Relaxed structures: Sc5As4Se

In Sc5As4Se, every As atom was replaced by P or Bi. Each began in the structure of Sc5As4Se, and the atoms and the lattice relaxed within its symmetry.

Sc5As4Se (Immm), relaxed in r2SCAN (VASP):
{"group": "Immm", "cell": {"a": 3.876, "b": 5.473, "c": 19.387}, "sites": [["As", "4j", 0, 0.5, 0.2005], ["As", "4j", 0, 0.5, 0.4009], ["Sc", "2a", 0, 0, 0], ["Sc", "4i", 0, 0, 0.1994], ["Sc", "4i", 0, 0, 0.3949], ["Se", "2d", 0, 0.5, 0]]}

Sc5As4Se (Immm), relaxed in PBEsol (VASP):
{"group": "Immm", "cell": {"a": 3.831, "b": 5.41, "c": 19.149}, "sites": [["As", "4j", 0, 0.5, 0.2005], ["As", "4j", 0, 0.5, 0.4008], ["Sc", "2a", 0, 0, 0], ["Sc", "4i", 0, 0, 0.1995], ["Sc", "4i", 0, 0, 0.3957], ["Se", "2d", 0, 0.5, 0]]}

Sc5P4Se (Immm), relaxed in PBEsol (VASP):
{"group": "Immm", "cell": {"a": 3.733, "b": 5.281, "c": 18.704}, "sites": [["P", "4j", 0, 0.5, 0.2017], ["P", "4j", 0, 0.5, 0.4007], ["Sc", "2a", 0, 0, 0], ["Sc", "4i", 0, 0, 0.1991], ["Sc", "4i", 0, 0, 0.3924], ["Se", "2d", 0, 0.5, 0]]}

Sc5Bi4Se (Immm), relaxed in PBEsol (VASP):
{"group": "Immm", "cell": {"a": 4.1, "b": 5.859, "c": 20.734}, "sites": [["Bi", "4j", 0, 0.5, 0.1947], ["Bi", "4j", 0, 0.5, 0.3995], ["Sc", "2a", 0, 0, 0], ["Sc", "4i", 0, 0, 0.2028], ["Sc", "4i", 0, 0, 0.4101], ["Se", "2d", 0, 0.5, 0]]}

Sc5P4Se (Immm), held on the lattice of Sc5As4Se, relaxed in r2SCAN (VASP):
{"group": "Immm", "cell": {"a": 3.876, "b": 5.473, "c": 19.388}, "sites": [["P", "4j", 0, 0.5, 0.2014], ["P", "4j", 0, 0.5, 0.4007], ["Sc", "2a", 0, 0, 0], ["Sc", "4i", 0, 0, 0.1989], ["Sc", "4i", 0, 0, 0.3908], ["Se", "2d", 0, 0.5, 0]]}

Sc5P4Se (Immm), held on the lattice of Sc5As4Se, relaxed in PBEsol (VASP):
{"group": "Immm", "cell": {"a": 3.831, "b": 5.41, "c": 19.149}, "sites": [["P", "4j", 0, 0.5, 0.2017], ["P", "4j", 0, 0.5, 0.4006], ["Sc", "2a", 0, 0, 0], ["Sc", "4i", 0, 0, 0.199], ["Sc", "4i", 0, 0, 0.3913], ["Se", "2d", 0, 0.5, 0]]}
